Relaxed structures: W3MoSi8

In W3MoSi8, every Mo atom was replaced by V, Nb or Ta. Each began in the structure of W3MoSi8, and the atoms and the lattice relaxed within its symmetry.

W3VSi8 (Cmmm), relaxed in PBEsol (GPAW):
{"group": "Cmmm", "cell": {"a": 6.358, "b": 15.634, "c": 3.191}, "sites": [["Si", "4i", 0, 0.1652, 0], ["Si", "4i", 0, 0.3337, 0], ["Si", "8q", 0.2438, 0.0812, 0.5], ["V", "2a", 0, 0, 0], ["W", "2b", 0, 0.5, 0], ["W", "4f", 0.25, 0.25, 0.5]]}

W3NbSi8 (Cmmm), relaxed in r2SCAN (VASP):
{"group": "Cmmm", "cell": {"a": 6.448, "b": 15.797, "c": 3.227}, "sites": [["Nb", "2a", 0, 0, 0], ["Si", "4i", 0, 0.1677, 0], ["Si", "4i", 0, 0.3322, 0], ["Si", "8q", 0.2468, 0.4164, 0.5], ["W", "2b", 0, 0.5, 0], ["W", "4f", 0.25, 0.25, 0.5]]}

W3NbSi8 (Cmmm), relaxed in PBEsol (GPAW):
{"group": "Cmmm", "cell": {"a": 6.431, "b": 15.833, "c": 3.218}, "sites": [["Nb", "2a", 0, 0, 0], ["Si", "4i", 0, 0.1675, 0], ["Si", "4i", 0, 0.3324, 0], ["Si", "8q", 0.2474, 0.4164, 0.5], ["W", "2b", 0, 0.5, 0], ["W", "4f", 0.25, 0.25, 0.5]]}

W3TaSi8 (Cmmm), relaxed in r2SCAN (VASP):
{"group": "Cmmm", "cell": {"a": 6.452, "b": 15.778, "c": 3.226}, "sites": [["Si", "4i", 0, 0.1677, 0], ["Si", "4i", 0, 0.3321, 0], ["Si", "8q", 0.2464, 0.4163, 0.5], ["Ta", "2a", 0, 0, 0], ["W", "2b", 0, 0.5, 0], ["W", "4f", 0.25, 0.25, 0.5]]}

W3TaSi8 (Cmmm), relaxed in PBEsol (GPAW):
{"group": "Cmmm", "cell": {"a": 6.437, "b": 15.822, "c": 3.218}, "sites": [["Si", "4i", 0, 0.1675, 0], ["Si", "4i", 0, 0.3323, 0], ["Si", "8q", 0.2468, 0.4162, 0.5], ["Ta", "2a", 0, 0, 0], ["W", "2b", 0, 0.5, 0], ["W", "4f", 0.25, 0.25, 0.5]]}
